Relaxed structures: MgZn4Se3Te2

Biaxial strain was applied to MgZn4Se3Te2 in the (0001) plane. Positive strain is tensile. Indices refer to the conventional cell of the ordered crystal (R3m). The atoms and the rest of the lattice relaxed, so that the only stress is the imposed one.

MgZn4Se3Te2 (R3m), relaxed in HSE06 (our DFT code):
{"group": "R3m", "cell": {"a": 4.187, "c": 51.826}, "sites": [["Mg", "3a", 0, 0, 0.0007], ["Se", "3a", 0, 0, 0.2454], ["Se", "3a", 0, 0, 0.4546], ["Se", "3a", 0, 0, 0.85], ["Te", "3a", 0, 0, 0.0545], ["Te", "3a", 0, 0, 0.6443], ["Zn", "3a", 0, 0, 0.1978], ["Zn", "3a", 0, 0, 0.4071], ["Zn", "3a", 0, 0, 0.5932], ["Zn", "3a", 0, 0, 0.8023]]}

MgZn4Se3Te2 (R3m), relaxed in LDA (CP2K):
{"group": "R3m", "cell": {"a": 4.112, "c": 50.965}, "sites": [["Mg", "3a", 0, 0, 0.9992], ["Se", "3a", 0, 0, 0.1499], ["Se", "3a", 0, 0, 0.545], ["Se", "3a", 0, 0, 0.7549], ["Te", "3a", 0, 0, 0.3565], ["Te", "3a", 0, 0, 0.9448], ["Zn", "3a", 0, 0, 0.1975], ["Zn", "3a", 0, 0, 0.4075], ["Zn", "3a", 0, 0, 0.5923], ["Zn", "3a", 0, 0, 0.8025]]}

MgZn4Se3Te2 (R3m), -2% biaxial strain in the (0001) plane, relaxed in HSE06 (our DFT code):
{"group": "R3m", "cell": {"a": 4.103, "c": 52.468}, "sites": [["Mg", "3a", 0, 0, 0.0011], ["Se", "3a", 0, 0, 0.2451], ["Se", "3a", 0, 0, 0.4543], ["Se", "3a", 0, 0, 0.8497], ["Te", "3a", 0, 0, 0.0542], ["Te", "3a", 0, 0, 0.6439], ["Zn", "3a", 0, 0, 0.1981], ["Zn", "3a", 0, 0, 0.4076], ["Zn", "3a", 0, 0, 0.5934], ["Zn", "3a", 0, 0, 0.8027]]}

MgZn4Se3Te2 (R3m), -2% biaxial strain in the (0001) plane, relaxed in PBEsol (our DFT code):
{"group": "R3m", "cell": {"a": 4.055, "c": 52.046}, "sites": [["Mg", "3a", 0, 0, 0.0013], ["Se", "3a", 0, 0, 0.2448], ["Se", "3a", 0, 0, 0.4546], ["Se", "3a", 0, 0, 0.8497], ["Te", "3a", 0, 0, 0.0546], ["Te", "3a", 0, 0, 0.6432], ["Zn", "3a", 0, 0, 0.1979], ["Zn", "3a", 0, 0, 0.4081], ["Zn", "3a", 0, 0, 0.593], ["Zn", "3a", 0, 0, 0.8028]]}

MgZn4Se3Te2 (R3m), -2% biaxial strain in the (0001) plane, relaxed in r2SCAN (our DFT code):
{"group": "R3m", "cell": {"a": 4.086, "c": 52.218}, "sites": [["Mg", "3a", 0, 0, 0.9989], ["Se", "3a", 0, 0, 0.1503], ["Se", "3a", 0, 0, 0.5455], ["Se", "3a", 0, 0, 0.7551], ["Te", "3a", 0, 0, 0.3564], ["Te", "3a", 0, 0, 0.9456], ["Zn", "3a", 0, 0, 0.1973], ["Zn", "3a", 0, 0, 0.4068], ["Zn", "3a", 0, 0, 0.5922], ["Zn", "3a", 0, 0, 0.802]]}

MgZn4Se3Te2 (R3m), -2% biaxial strain in the (0001) plane, relaxed in r2SCAN+rVV10 (our DFT code):
{"group": "R3m", "cell": {"a": 4.065, "c": 52.03}, "sites": [["Mg", "3a", 0, 0, 0.0012], ["Se", "3a", 0, 0, 0.2449], ["Se", "3a", 0, 0, 0.4546], ["Se", "3a", 0, 0, 0.8497], ["Te", "3a", 0, 0, 0.0545], ["Te", "3a", 0, 0, 0.6434], ["Zn", "3a", 0, 0, 0.1979], ["Zn", "3a", 0, 0, 0.408], ["Zn", "3a", 0, 0, 0.5931], ["Zn", "3a", 0, 0, 0.8028]]}

MgZn4Se3Te2 (R3m), -2% biaxial strain in the (0001) plane, relaxed in LDA (CP2K):
{"group": "R3m", "cell": {"a": 4.03, "c": 51.628}, "sites": [["Mg", "3a", 0, 0, 0.0013], ["Se", "3a", 0, 0, 0.2447], ["Se", "3a", 0, 0, 0.4547], ["Se", "3a", 0, 0, 0.8497], ["Te", "3a", 0, 0, 0.0548], ["Te", "3a", 0, 0, 0.6432], ["Zn", "3a", 0, 0, 0.1978], ["Zn", "3a", 0, 0, 0.4082], ["Zn", "3a", 0, 0, 0.5928], ["Zn", "3a", 0, 0, 0.8028]]}

MgZn4Se3Te2 (R3m), -1% biaxial strain in the (0001) plane, relaxed in HSE06 (our DFT code):
{"group": "R3m", "cell": {"a": 4.145, "c": 52.144}, "sites": [["Mg", "3a", 0, 0, 0.0009], ["Se", "3a", 0, 0, 0.2453], ["Se", "3a", 0, 0, 0.4545], ["Se", "3a", 0, 0, 0.8499], ["Te", "3a", 0, 0, 0.0544], ["Te", "3a", 0, 0, 0.6441], ["Zn", "3a", 0, 0, 0.1979], ["Zn", "3a", 0, 0, 0.4074], ["Zn", "3a", 0, 0, 0.5933], ["Zn", "3a", 0, 0, 0.8025]]}

MgZn4Se3Te2 (R3m), -1% biaxial strain in the (0001) plane, relaxed in PBEsol (our DFT code):
{"group": "R3m", "cell": {"a": 4.097, "c": 51.706}, "sites": [["Mg", "3a", 0, 0, 0.0011], ["Se", "3a", 0, 0, 0.245], ["Se", "3a", 0, 0, 0.4548], ["Se", "3a", 0, 0, 0.8498], ["Te", "3a", 0, 0, 0.0548], ["Te", "3a", 0, 0, 0.6434], ["Zn", "3a", 0, 0, 0.1978], ["Zn", "3a", 0, 0, 0.4079], ["Zn", "3a", 0, 0, 0.5929], ["Zn", "3a", 0, 0, 0.8026]]}

MgZn4Se3Te2 (R3m), -1% biaxial strain in the (0001) plane, relaxed in r2SCAN (our DFT code):
{"group": "R3m", "cell": {"a": 4.127, "c": 51.896}, "sites": [["Mg", "3a", 0, 0, 0.0009], ["Se", "3a", 0, 0, 0.2451], ["Se", "3a", 0, 0, 0.4546], ["Se", "3a", 0, 0, 0.8499], ["Te", "3a", 0, 0, 0.0546], ["Te", "3a", 0, 0, 0.6438], ["Zn", "3a", 0, 0, 0.1978], ["Zn", "3a", 0, 0, 0.4076], ["Zn", "3a", 0, 0, 0.5931], ["Zn", "3a", 0, 0, 0.8026]]}

MgZn4Se3Te2 (R3m), -1% biaxial strain in the (0001) plane, relaxed in r2SCAN+rVV10 (our DFT code):
{"group": "R3m", "cell": {"a": 4.106, "c": 51.699}, "sites": [["Mg", "3a", 0, 0, 0.001], ["Se", "3a", 0, 0, 0.245], ["Se", "3a", 0, 0, 0.4547], ["Se", "3a", 0, 0, 0.8499], ["Te", "3a", 0, 0, 0.0547], ["Te", "3a", 0, 0, 0.6436], ["Zn", "3a", 0, 0, 0.1978], ["Zn", "3a", 0, 0, 0.4078], ["Zn", "3a", 0, 0, 0.593], ["Zn", "3a", 0, 0, 0.8026]]}

MgZn4Se3Te2 (R3m), -1% biaxial strain in the (0001) plane, relaxed in LDA (CP2K):
{"group": "R3m", "cell": {"a": 4.071, "c": 51.291}, "sites": [["Mg", "3a", 0, 0, 0.0009], ["Se", "3a", 0, 0, 0.245], ["Se", "3a", 0, 0, 0.4549], ["Se", "3a", 0, 0, 0.8499], ["Te", "3a", 0, 0, 0.055], ["Te", "3a", 0, 0, 0.6433], ["Zn", "3a", 0, 0, 0.1977], ["Zn", "3a", 0, 0, 0.4079], ["Zn", "3a", 0, 0, 0.5926], ["Zn", "3a", 0, 0, 0.8027]]}

MgZn4Se3Te2 (R3m), +1% biaxial strain in the (0001) plane, relaxed in HSE06 (our DFT code):
{"group": "R3m", "cell": {"a": 4.229, "c": 51.513}, "sites": [["Mg", "3a", 0, 0, 0.0005], ["Se", "3a", 0, 0, 0.2456], ["Se", "3a", 0, 0, 0.4547], ["Se", "3a", 0, 0, 0.8501], ["Te", "3a", 0, 0, 0.0547], ["Te", "3a", 0, 0, 0.6446], ["Zn", "3a", 0, 0, 0.1976], ["Zn", "3a", 0, 0, 0.4069], ["Zn", "3a", 0, 0, 0.5931], ["Zn", "3a", 0, 0, 0.8022]]}

MgZn4Se3Te2 (R3m), +1% biaxial strain in the (0001) plane, relaxed in PBEsol (our DFT code):
{"group": "R3m", "cell": {"a": 4.18, "c": 51.05}, "sites": [["Mg", "3a", 0, 0, 0.0007], ["Se", "3a", 0, 0, 0.2453], ["Se", "3a", 0, 0, 0.455], ["Se", "3a", 0, 0, 0.8502], ["Te", "3a", 0, 0, 0.0552], ["Te", "3a", 0, 0, 0.6439], ["Zn", "3a", 0, 0, 0.1974], ["Zn", "3a", 0, 0, 0.4074], ["Zn", "3a", 0, 0, 0.5926], ["Zn", "3a", 0, 0, 0.8023]]}

MgZn4Se3Te2 (R3m), +1% biaxial strain in the (0001) plane, relaxed in r2SCAN (our DFT code):
{"group": "R3m", "cell": {"a": 4.211, "c": 51.271}, "sites": [["Mg", "3a", 0, 0, 0.0006], ["Se", "3a", 0, 0, 0.2454], ["Se", "3a", 0, 0, 0.4549], ["Se", "3a", 0, 0, 0.8501], ["Te", "3a", 0, 0, 0.055], ["Te", "3a", 0, 0, 0.6443], ["Zn", "3a", 0, 0, 0.1975], ["Zn", "3a", 0, 0, 0.4072], ["Zn", "3a", 0, 0, 0.5928], ["Zn", "3a", 0, 0, 0.8022]]}

MgZn4Se3Te2 (R3m), +1% biaxial strain in the (0001) plane, relaxed in r2SCAN+rVV10 (our DFT code):
{"group": "R3m", "cell": {"a": 4.189, "c": 51.049}, "sites": [["Mg", "3a", 0, 0, 0.9994], ["Se", "3a", 0, 0, 0.1498], ["Se", "3a", 0, 0, 0.545], ["Se", "3a", 0, 0, 0.7546], ["Te", "3a", 0, 0, 0.3559], ["Te", "3a", 0, 0, 0.945], ["Zn", "3a", 0, 0, 0.1978], ["Zn", "3a", 0, 0, 0.4073], ["Zn", "3a", 0, 0, 0.5927], ["Zn", "3a", 0, 0, 0.8026]]}

MgZn4Se3Te2 (R3m), +1% biaxial strain in the (0001) plane, relaxed in LDA (CP2K):
{"group": "R3m", "cell": {"a": 4.154, "c": 50.641}, "sites": [["Mg", "3a", 0, 0, 0.9993], ["Se", "3a", 0, 0, 0.1498], ["Se", "3a", 0, 0, 0.5448], ["Se", "3a", 0, 0, 0.7548], ["Te", "3a", 0, 0, 0.3562], ["Te", "3a", 0, 0, 0.9446], ["Zn", "3a", 0, 0, 0.1977], ["Zn", "3a", 0, 0, 0.4077], ["Zn", "3a", 0, 0, 0.5925], ["Zn", "3a", 0, 0, 0.8027]]}

MgZn4Se3Te2 (R3m), +2% biaxial strain in the (0001) plane, relaxed in HSE06 (our DFT code):
{"group": "R3m", "cell": {"a": 4.271, "c": 51.206}, "sites": [["Mg", "3a", 0, 0, 0.9997], ["Se", "3a", 0, 0, 0.1497], ["Se", "3a", 0, 0, 0.5452], ["Se", "3a", 0, 0, 0.7543], ["Te", "3a", 0, 0, 0.3552], ["Te", "3a", 0, 0, 0.9452], ["Zn", "3a", 0, 0, 0.1979], ["Zn", "3a", 0, 0, 0.407], ["Zn", "3a", 0, 0, 0.5933], ["Zn", "3a", 0, 0, 0.8025]]}

MgZn4Se3Te2 (R3m), +2% biaxial strain in the (0001) plane, relaxed in PBEsol (our DFT code):
{"group": "R3m", "cell": {"a": 4.221, "c": 50.733}, "sites": [["Mg", "3a", 0, 0, 0.9995], ["Se", "3a", 0, 0, 0.1497], ["Se", "3a", 0, 0, 0.5449], ["Se", "3a", 0, 0, 0.7545], ["Te", "3a", 0, 0, 0.3559], ["Te", "3a", 0, 0, 0.9446], ["Zn", "3a", 0, 0, 0.1979], ["Zn", "3a", 0, 0, 0.4075], ["Zn", "3a", 0, 0, 0.5928], ["Zn", "3a", 0, 0, 0.8027]]}

MgZn4Se3Te2 (R3m), +2% biaxial strain in the (0001) plane, relaxed in r2SCAN (our DFT code):
{"group": "R3m", "cell": {"a": 4.252, "c": 50.965}, "sites": [["Mg", "3a", 0, 0, 0.9996], ["Se", "3a", 0, 0, 0.1497], ["Se", "3a", 0, 0, 0.545], ["Se", "3a", 0, 0, 0.7544], ["Te", "3a", 0, 0, 0.3555], ["Te", "3a", 0, 0, 0.9449], ["Zn", "3a", 0, 0, 0.1979], ["Zn", "3a", 0, 0, 0.4073], ["Zn", "3a", 0, 0, 0.593], ["Zn", "3a", 0, 0, 0.8026]]}

MgZn4Se3Te2 (R3m), +2% biaxial strain in the (0001) plane, relaxed in r2SCAN+rVV10 (our DFT code):
{"group": "R3m", "cell": {"a": 4.231, "c": 50.731}, "sites": [["Mg", "3a", 0, 0, 0.0004], ["Se", "3a", 0, 0, 0.2455], ["Se", "3a", 0, 0, 0.4551], ["Se", "3a", 0, 0, 0.8503], ["Te", "3a", 0, 0, 0.0552], ["Te", "3a", 0, 0, 0.6444], ["Zn", "3a", 0, 0, 0.1973], ["Zn", "3a", 0, 0, 0.4071], ["Zn", "3a", 0, 0, 0.5925], ["Zn", "3a", 0, 0, 0.8021]]}

MgZn4Se3Te2 (R3m), +2% biaxial strain in the (0001) plane, relaxed in LDA (CP2K):
{"group": "R3m", "cell": {"a": 4.195, "c": 50.325}, "sites": [["Mg", "3a", 0, 0, 0.0006], ["Se", "3a", 0, 0, 0.2454], ["Se", "3a", 0, 0, 0.4553], ["Se", "3a", 0, 0, 0.8503], ["Te", "3a", 0, 0, 0.0556], ["Te", "3a", 0, 0, 0.644], ["Zn", "3a", 0, 0, 0.1972], ["Zn", "3a", 0, 0, 0.4072], ["Zn", "3a", 0, 0, 0.5922], ["Zn", "3a", 0, 0, 0.8021]]}

MgZn4Se3Te2 (R3m), +2% biaxial strain in the (0001) plane, other dimensions held, relaxed in HSE06 (our DFT code):
{"group": "R3m", "cell": {"a": 4.271, "c": 51.827}, "sites": [["Mg", "3a", 0, 0, 0.9996], ["Se", "3a", 0, 0, 0.1499], ["Se", "3a", 0, 0, 0.5454], ["Se", "3a", 0, 0, 0.7544], ["Te", "3a", 0, 0, 0.3553], ["Te", "3a", 0, 0, 0.9453], ["Zn", "3a", 0, 0, 0.1978], ["Zn", "3a", 0, 0, 0.4069], ["Zn", "3a", 0, 0, 0.5932], ["Zn", "3a", 0, 0, 0.8023]]}

MgZn4Se3Te2 (R3m), +2% biaxial strain in the (0001) plane, other dimensions held, relaxed in PBEsol (our DFT code):
{"group": "R3m", "cell": {"a": 4.221, "c": 51.375}, "sites": [["Mg", "3a", 0, 0, 0.9994], ["Se", "3a", 0, 0, 0.1499], ["Se", "3a", 0, 0, 0.5451], ["Se", "3a", 0, 0, 0.7547], ["Te", "3a", 0, 0, 0.356], ["Te", "3a", 0, 0, 0.9447], ["Zn", "3a", 0, 0, 0.1977], ["Zn", "3a", 0, 0, 0.4073], ["Zn", "3a", 0, 0, 0.5927], ["Zn", "3a", 0, 0, 0.8025]]}

MgZn4Se3Te2 (R3m), +2% biaxial strain in the (0001) plane, other dimensions held, relaxed in r2SCAN (our DFT code):
{"group": "R3m", "cell": {"a": 4.252, "c": 51.583}, "sites": [["Mg", "3a", 0, 0, 0.9996], ["Se", "3a", 0, 0, 0.1499], ["Se", "3a", 0, 0, 0.5452], ["Se", "3a", 0, 0, 0.7546], ["Te", "3a", 0, 0, 0.3556], ["Te", "3a", 0, 0, 0.945], ["Zn", "3a", 0, 0, 0.1977], ["Zn", "3a", 0, 0, 0.4071], ["Zn", "3a", 0, 0, 0.5929], ["Zn", "3a", 0, 0, 0.8024]]}

MgZn4Se3Te2 (R3m), +2% biaxial strain in the (0001) plane, other dimensions held, relaxed in r2SCAN+rVV10 (our DFT code):
{"group": "R3m", "cell": {"a": 4.231, "c": 51.374}, "sites": [["Mg", "3a", 0, 0, 0.0005], ["Se", "3a", 0, 0, 0.2454], ["Se", "3a", 0, 0, 0.455], ["Se", "3a", 0, 0, 0.8502], ["Te", "3a", 0, 0, 0.0551], ["Te", "3a", 0, 0, 0.6442], ["Zn", "3a", 0, 0, 0.1975], ["Zn", "3a", 0, 0, 0.4072], ["Zn", "3a", 0, 0, 0.5927], ["Zn", "3a", 0, 0, 0.8023]]}

MgZn4Se3Te2 (R3m), +2% biaxial strain in the (0001) plane, other dimensions held, relaxed in LDA (CP2K):
{"group": "R3m", "cell": {"a": 4.195, "c": 50.971}, "sites": [["Mg", "3a", 0, 0, 0.0007], ["Se", "3a", 0, 0, 0.2452], ["Se", "3a", 0, 0, 0.4551], ["Se", "3a", 0, 0, 0.8501], ["Te", "3a", 0, 0, 0.0555], ["Te", "3a", 0, 0, 0.6439], ["Zn", "3a", 0, 0, 0.1973], ["Zn", "3a", 0, 0, 0.4074], ["Zn", "3a", 0, 0, 0.5924], ["Zn", "3a", 0, 0, 0.8022]]}
